Relaxed structures: LaAgO2

One point defect at a time was put into LaAgO2: O vacancy; Ag-on-La antisite; O interstitial. The perfect cell has 28 atoms. Its lattice was held, and the atoms relaxed.

LaAgO2 (R-3m), relaxed in PBE (VASP):
{"group": "R-3m", "cell": {"a": 3.837, "c": 18.542}, "sites": [["Ag", "3a", 0, 0, 0], ["La", "3b", 0, 0, 0.5], ["O", "6c", 0, 0, 0.1108]]}

A neutral O vacancy in LaAgO2 (R-3m), 28-atom cell, relaxed in PBE (VASP):
{"group": "R3", "cell": {"a": 10.151, "c": 18.542}, "sites": [["Ag", "3a", 0, 0, 0.9778], ["Ag", "9b", 0.0505, 0.8154, 0.6687], ["Ag", "9b", 0.1364, 0.4209, 0.9998], ["La", "3a", 0, 0, 0.5014], ["La", "9b", 0.0428, 0.8102, 0.165], ["La", "9b", 0.136, 0.418, 0.5008], ["O", "3a", 0, 0, 0.1143], ["O", "9b", 0.0463, 0.8109, 0.5569], ["O", "9b", 0.0472, 0.8182, 0.781], ["O", "9b", 0.1397, 0.4298, 0.889], ["O", "9b", 0.1419, 0.4278, 0.1111]]}

A neutral Ag-on-La antisite in LaAgO2 (R-3m), 28-atom cell, relaxed in PBE (VASP):
{"group": "P-1", "cell": {"a": 8.517, "b": 8.517, "c": 8.517, "alpha": 73.15, "beta": 73.15, "gamma": 73.15}, "sites": [["Ag", "1b", 0, 0, 0.5], ["Ag", "1e", 0.5, 0.5, 0], ["Ag", "2i", 0.0409, 0.8002, 0.1711], ["Ag", "2i", 0.2202, 0.3887, 0.4129], ["Ag", "2i", 0.3254, 0.9578, 0.7113], ["La", "2i", 0.1383, 0.5755, 0.7906], ["La", "2i", 0.2855, 0.1509, 0.0764], ["La", "2i", 0.424, 0.7206, 0.3608], ["O", "2i", 0.0428, 0.3198, 0.9583], ["O", "2i", 0.1219, 0.3055, 0.2721], ["O", "2i", 0.1519, 0.9153, 0.2813], ["O", "2i", 0.2097, 0.848, 0.6014], ["O", "2i", 0.3299, 0.4747, 0.5468], ["O", "2i", 0.4023, 0.3829, 0.8829], ["O", "2i", 0.4661, 0.0399, 0.8201]]}

A neutral O interstitial in LaAgO2 (R-3m), 28-atom cell, spin-polarized, relaxed in PBE (VASP):
{"group": "R3", "cell": {"a": 10.151, "c": 18.542}, "sites": [["Ag", "3a", 0, 0, 0.2852], ["Ag", "9b", 0.0505, 0.8156, 0.9486], ["Ag", "9b", 0.1418, 0.4266, 0.2842], ["La", "3a", 0, 0, 0.7722], ["La", "9b", 0.0467, 0.8092, 0.4523], ["La", "9b", 0.144, 0.4294, 0.7837], ["O", "3a", 0, 0, 0.1744], ["O", "3a", 0, 0, 0.396], ["O", "3a", 0, 0, 0.632], ["O", "9b", 0.0474, 0.8129, 0.8374], ["O", "9b", 0.0481, 0.8093, 0.0598], ["O", "9b", 0.1332, 0.4149, 0.3947], ["O", "9b", 0.14, 0.4242, 0.1737]]}
